Relaxed structures: SiCO4

In SiCO4, one Si atom in 4 was replaced by B, Al or Ge. All runs used one cell of 24 atoms, in which the atoms and the lattice relaxed.

B substituting for Si in SiCO4 (C2221), 1 in 4, spin-polarized, relaxed in PBEsol (VASP):
{"group": "C2", "cell": {"a": 13.61, "b": 6.2, "c": 6.201, "beta": 116.73}, "sites": [["B", "2a", 0, 0.4427, 0], ["C", "4c", 0.1199, 0.2627, 0.8182], ["C", "4c", 0.1213, 0.7359, 0.2933], ["O", "4c", 0.0233, 0.2934, 0.8398], ["O", "4c", 0.0343, 0.7755, 0.3414], ["O", "4c", 0.1005, 0.5605, 0.1436], ["O", "4c", 0.1076, 0.0802, 0.6777], ["O", "4c", 0.1362, 0.4386, 0.701], ["O", "4c", 0.1389, 0.9134, 0.1775], ["O", "4c", 0.2125, 0.2378, 0.036], ["O", "4c", 0.2194, 0.7007, 0.5025], ["Si", "2b", 0, 0.9414, 0.5], ["Si", "4c", 0.2492, 0.0593, 0.2526]]}

Al substituting for Si in SiCO4 (C2221), 1 in 4, spin-polarized, relaxed in PBEsol (VASP):
{"group": "C2", "cell": {"a": 14.056, "b": 6.34, "c": 6.366, "beta": 116.92}, "sites": [["Al", "2a", 0, 0.0566, 0], ["C", "4c", 0.1255, 0.2581, 0.4468], ["C", "4c", 0.1261, 0.7455, 0.935], ["O", "4c", 0.032, 0.7172, 0.7272], ["O", "4c", 0.0384, 0.2264, 0.2409], ["O", "4c", 0.1101, 0.4313, 0.5626], ["O", "4c", 0.1156, 0.9143, 0.051], ["O", "4c", 0.1427, 0.5653, 0.0747], ["O", "4c", 0.1439, 0.0826, 0.5943], ["O", "4c", 0.2145, 0.769, 0.892], ["O", "4c", 0.2187, 0.292, 0.4228], ["Si", "2b", 0, 0.5601, 0.5], ["Si", "4c", 0.2493, 0.94, 0.7458]]}

Ge substituting for Si in SiCO4 (C2221), 1 in 4, relaxed in PBEsol (VASP) (doubtful):
{"group": "C2", "cell": {"a": 14.014, "b": 6.277, "c": 6.284, "beta": 116.3}, "sites": [["C", "4c", 0.1255, 0.2447, 0.8032], ["C", "4c", 0.1274, 0.7553, 0.3166], ["Ge", "2a", 0, 0.4473, 0], ["O", "4c", 0.0326, 0.777, 0.3353], ["O", "4c", 0.0327, 0.2659, 0.8279], ["O", "4c", 0.1101, 0.0693, 0.6562], ["O", "4c", 0.1198, 0.5767, 0.1784], ["O", "4c", 0.1421, 0.4244, 0.6944], ["O", "4c", 0.1422, 0.9336, 0.2045], ["O", "4c", 0.2153, 0.7326, 0.533], ["O", "4c", 0.2161, 0.2157, 0.0151], ["Si", "2b", 0, 0.9383, 0.5], ["Si", "4c", 0.2497, 0.5621, 0.7522]]}
